Relaxed structures: LaFe4P12

Biaxial strain was applied to LaFe4P12 in the (001) plane. Positive strain is tensile. The atoms and the rest of the lattice relaxed, so that the only stress is the imposed one.

LaFe4P12 (Im-3), +0.75% biaxial strain in the (001) plane, relaxed in PBEsol (Quantum ESPRESSO):
{"group": "Immm", "cell": {"a": 7.715, "b": 7.8, "c": 7.8}, "sites": [["Fe", "8k", 0.25, 0.25, 0.25], ["La", "2a", 0, 0, 0], ["P", "8l", 0, 0.353, 0.1531], ["P", "8m", 0.1538, 0, 0.3527], ["P", "8n", 0.1478, 0.3463, 0.5]]}

LaFe4P12 (Im-3), +0.75% biaxial strain in the (001) plane, relaxed in r2SCAN+rVV10 (VASP):
{"group": "Immm", "cell": {"a": 7.757, "b": 7.84, "c": 7.84}, "sites": [["Fe", "8k", 0.25, 0.25, 0.25], ["La", "2a", 0, 0, 0], ["P", "8l", 0, 0.3543, 0.151], ["P", "8m", 0.1516, 0, 0.3542], ["P", "8n", 0.1464, 0.3484, 0.5]]}

LaFe4P12 (Im-3), +0.75% biaxial strain in the (001) plane, relaxed in LDA (CP2K):
{"group": "Immm", "cell": {"a": 7.687, "b": 7.77, "c": 7.77}, "sites": [["Fe", "8k", 0.25, 0.25, 0.25], ["La", "2a", 0, 0, 0], ["P", "8l", 0, 0.3529, 0.1532], ["P", "8m", 0.1538, 0, 0.3526], ["P", "8n", 0.1479, 0.3461, 0.5]]}

LaFe4P12 (Im-3), +1.5% biaxial strain in the (001) plane, relaxed in PBEsol (Quantum ESPRESSO):
{"group": "Immm", "cell": {"a": 7.689, "b": 7.858, "c": 7.858}, "sites": [["Fe", "8k", 0.25, 0.25, 0.25], ["La", "2a", 0, 0, 0], ["P", "8l", 0, 0.3533, 0.1526], ["P", "8m", 0.1539, 0, 0.3527], ["P", "8n", 0.1483, 0.3461, 0.5]]}

LaFe4P12 (Im-3), +1.5% biaxial strain in the (001) plane, relaxed in LDA (CP2K):
{"group": "Immm", "cell": {"a": 7.663, "b": 7.828, "c": 7.828}, "sites": [["Fe", "8k", 0.25, 0.25, 0.25], ["La", "2a", 0, 0, 0], ["P", "8l", 0, 0.3531, 0.1527], ["P", "8m", 0.1539, 0, 0.3526], ["P", "8n", 0.1483, 0.3459, 0.5]]}

LaFe4P12 (Im-3), +2.25% biaxial strain in the (001) plane, relaxed in PBEsol (Quantum ESPRESSO):
{"group": "Immm", "cell": {"a": 7.664, "b": 7.916, "c": 7.916}, "sites": [["Fe", "8k", 0.25, 0.25, 0.25], ["La", "2a", 0, 0, 0], ["P", "8l", 0, 0.3535, 0.152], ["P", "8m", 0.1541, 0, 0.3527], ["P", "8n", 0.1488, 0.3458, 0.5]]}

LaFe4P12 (Im-3), +2.25% biaxial strain in the (001) plane, relaxed in r2SCAN+rVV10 (VASP):
{"group": "Immm", "cell": {"a": 7.71, "b": 7.957, "c": 7.957}, "sites": [["Fe", "8k", 0.25, 0.25, 0.25], ["La", "2a", 0, 0, 0], ["P", "8l", 0, 0.3548, 0.15], ["P", "8m", 0.1517, 0, 0.3543], ["P", "8n", 0.1473, 0.3483, 0.5]]}

LaFe4P12 (Im-3), +2.25% biaxial strain in the (001) plane, relaxed in LDA (CP2K):
{"group": "Immm", "cell": {"a": 7.639, "b": 7.886, "c": 7.886}, "sites": [["Fe", "8k", 0.25, 0.25, 0.25], ["La", "2a", 0, 0, 0], ["P", "8l", 0, 0.3533, 0.1522], ["P", "8m", 0.154, 0, 0.3525], ["P", "8n", 0.1488, 0.3456, 0.5]]}

LaFe4P12 (Im-3), +2.25% biaxial strain in the (001) plane, other dimensions held, relaxed in PBEsol (Quantum ESPRESSO):
{"group": "Immm", "cell": {"a": 7.742, "b": 7.916, "c": 7.916}, "sites": [["Fe", "8k", 0.25, 0.25, 0.25], ["La", "2a", 0, 0, 0], ["P", "8l", 0, 0.3531, 0.1525], ["P", "8m", 0.1537, 0, 0.3526], ["P", "8n", 0.1485, 0.3461, 0.5]]}

LaFe4P12 (Im-3), +2.25% biaxial strain in the (001) plane, other dimensions held, relaxed in r2SCAN+rVV10 (VASP):
{"group": "Immm", "cell": {"a": 7.782, "b": 7.957, "c": 7.957}, "sites": [["Fe", "8k", 0.25, 0.25, 0.25], ["La", "2a", 0, 0, 0], ["P", "8l", 0, 0.3544, 0.1503], ["P", "8m", 0.1513, 0, 0.3541], ["P", "8n", 0.1469, 0.3485, 0.5]]}

LaFe4P12 (Im-3), +2.25% biaxial strain in the (001) plane, other dimensions held, relaxed in LDA (CP2K):
{"group": "Immm", "cell": {"a": 7.712, "b": 7.886, "c": 7.886}, "sites": [["Fe", "8k", 0.25, 0.25, 0.25], ["La", "2a", 0, 0, 0], ["P", "8l", 0, 0.3529, 0.1527], ["P", "8m", 0.1537, 0, 0.3523], ["P", "8n", 0.1485, 0.3458, 0.5]]}
